Relaxed structures: CoPt12Pd3

In CoPt12Pd3, every Pd atom was replaced by Li, Ni or Rh. Each began in the structure of CoPt12Pd3, and the atoms and the lattice relaxed within its symmetry.

CoPt12Ni3 (P4/mmm), held on the lattice of CoPt12Pd3, spin-polarized, relaxed in PBEsol (VASP):
{"group": "P4/mmm", "cell": {"a": 3.878, "c": 15.582}, "sites": [["Co", "1a", 0, 0, 0], ["Ni", "1b", 0, 0, 0.5], ["Ni", "2g", 0, 0, 0.2505], ["Pt", "1c", 0.5, 0.5, 0], ["Pt", "1d", 0.5, 0.5, 0.5], ["Pt", "2h", 0.5, 0.5, 0.25], ["Pt", "4i", 0, 0.5, 0.1246], ["Pt", "4i", 0, 0.5, 0.3753]]}
